Relaxed structures: IrRhZnSn

The outermost plane of Ir on both faces of a (110) film of IrRhZnSn was replaced by Co, Ru or Pt. The film has 16 atoms in its cell. They relaxed, at the in-plane lattice that an earlier step gave it.

A (110) film of IrRhZnSn, about 9 Å thick, relaxed in PBEsol:
16
Lattice="6.2082 0 0 0 4.3899 0 0 0 19.5848" pbc="T T F"
Sn 1.542 0 6.289
Zn 4.688 0 6.405
Ir 0.023 2.195 6.667
Rh 3.087 2.195 6.657
Rh 0.017 0 8.71
Ir 3.071 0 8.671
Zn 1.544 2.195 8.73
Sn 4.652 2.195 8.731
Sn 1.548 0 10.853
Zn 4.648 0 10.855
Rh 3.121 2.195 10.874
Ir 6.175 2.195 10.914
Ir 3.127 0 12.918
Rh 6.191 0 12.928
Zn 1.584 2.195 13.18
Sn 4.646 2.195 13.295

A (110) film of IrRhZnSn, about 9 Å thick, relaxed in r2SCAN:
16
Lattice="6.2082 0 0 0 4.3899 0 0 0 19.5848" pbc="T T F"
Sn 1.541 0 6.267
Zn 4.689 0 6.379
Ir 0.02 2.195 6.646
Rh 3.092 2.195 6.631
Rh 0.016 0 8.709
Ir 3.07 0 8.668
Zn 1.545 2.195 8.716
Sn 4.652 2.195 8.721
Sn 1.548 0 10.864
Zn 4.649 0 10.869
Rh 3.12 2.195 10.876
Ir 6.174 2.195 10.917
Ir 3.124 0 12.939
Rh 6.196 0 12.954
Zn 1.585 2.195 13.206
Sn 4.645 2.195 13.318

A (110) film of IrRhZnSn, about 9 Å thick, with Co for the outermost Ir, spin-polarized, relaxed in PBEsol:
16
Lattice="6.2082 0 0 0 4.3899 0 0 0 20.0059" pbc="T T F"
Sn 1.485 0 6.554
Zn 4.674 0 6.725
Co 0.073 2.195 6.943
Rh 3.029 2.195 6.887
Rh 0.049 0 8.934
Ir 3.083 0 8.9
Sn 4.685 2.195 8.886
Zn 1.546 2.195 8.952
Sn 1.581 0 11.12
Zn 4.65 0 11.054
Rh 3.154 2.195 11.072
Ir 6.187 2.195 11.106
Co 3.177 0 13.063
Rh 6.133 0 13.119
Zn 1.57 2.195 13.281
Sn 4.589 2.195 13.451

A (110) film of IrRhZnSn, about 9 Å thick, with Co for the outermost Ir, spin-polarized, relaxed in r2SCAN (doubtful):
16
Lattice="6.2082 0 0 0 4.3899 0 0 0 20.0059" pbc="T T F"
Sn 1.535 0 6.51
Zn 4.657 0 6.706
Co 0.033 2.195 6.847
Rh 3.056 2.195 6.852
Rh 0.044 0 8.902
Ir 3.084 0 8.892
Zn 1.545 2.195 8.926
Sn 4.672 2.195 8.897
Sn 1.568 0 11.109
Zn 4.649 0 11.08
Rh 3.148 2.195 11.104
Ir 6.188 2.195 11.114
Co 3.137 0 13.159
Rh 6.16 0 13.154
Zn 1.552 2.195 13.3
Sn 4.639 2.195 13.496

A (110) film of IrRhZnSn, about 9 Å thick, with Ru for the outermost Ir, relaxed in PBEsol:
16
Lattice="6.2082 0 0 0 4.3899 0 0 0 20.0059" pbc="T T F"
Sn 1.528 0 6.556
Zn 4.653 0 6.653
Ru 6.195 2.195 6.845
Rh 3.1 2.195 6.874
Rh 0.04 0 8.933
Ir 3.095 0 8.898
Zn 1.545 2.195 8.913
Sn 4.678 2.195 8.932
Sn 1.574 0 11.074
Zn 4.649 0 11.093
Rh 3.144 2.195 11.072
Ir 6.199 2.195 11.108
Rh 6.204 0 13.131
Ru 3.091 0 13.161
Zn 1.548 2.195 13.352
Sn 4.632 2.195 13.449

A (110) film of IrRhZnSn, about 9 Å thick, with Ru for the outermost Ir, relaxed in r2SCAN:
16
Lattice="6.2082 0 0 0 4.3899 0 0 0 20.0059" pbc="T T F"
Sn 1.529 0 6.538
Zn 4.651 0 6.64
Rh 3.104 2.195 6.847
Ru 6.19 2.195 6.82
Rh 0.04 0 8.93
Ir 3.096 0 8.898
Zn 1.545 2.195 8.895
Sn 4.678 2.195 8.922
Sn 1.574 0 11.084
Zn 4.649 0 11.11
Rh 3.144 2.195 11.076
Ir 6.2 2.195 11.108
Rh 0 0 13.159
Ru 3.086 0 13.186
Zn 1.547 2.195 13.366
Sn 4.633 2.195 13.468

A (110) film of IrRhZnSn, about 9 Å thick, with Pt for the outermost Ir, relaxed in PBEsol:
16
Lattice="6.2082 0 0 0 4.3899 0 0 0 20.0059" pbc="T T F"
Sn 1.588 0 6.448
Zn 4.66 0 6.658
Pt 0.059 2.195 6.838
Rh 3.048 2.195 6.878
Rh 0.011 0 8.89
Ir 3.069 0 8.89
Sn 4.642 2.195 8.933
Zn 1.547 2.195 8.963
Zn 4.651 0 11.043
Sn 1.538 0 11.073
Rh 3.115 2.195 11.116
Ir 6.173 2.195 11.116
Rh 6.153 0 13.128
Pt 3.163 0 13.168
Zn 1.556 2.195 13.348
Sn 4.692 2.195 13.558

A (110) film of IrRhZnSn, about 9 Å thick, with Pt for the outermost Ir, relaxed in r2SCAN:
16
Lattice="6.2082 0 0 0 4.3899 0 0 0 20.0059" pbc="T T F"
Sn 1.589 0 6.421
Zn 4.66 0 6.637
Pt 0.055 2.195 6.815
Rh 3.054 2.195 6.852
Rh 0.01 0 8.888
Ir 3.069 0 8.885
Zn 1.547 2.195 8.95
Sn 4.641 2.195 8.925
Sn 1.537 0 11.081
Zn 4.651 0 11.056
Rh 3.114 2.195 11.118
Ir 6.173 2.195 11.121
Pt 3.159 0 13.191
Rh 6.158 0 13.154
Zn 1.556 2.195 13.369
Sn 4.693 2.195 13.585
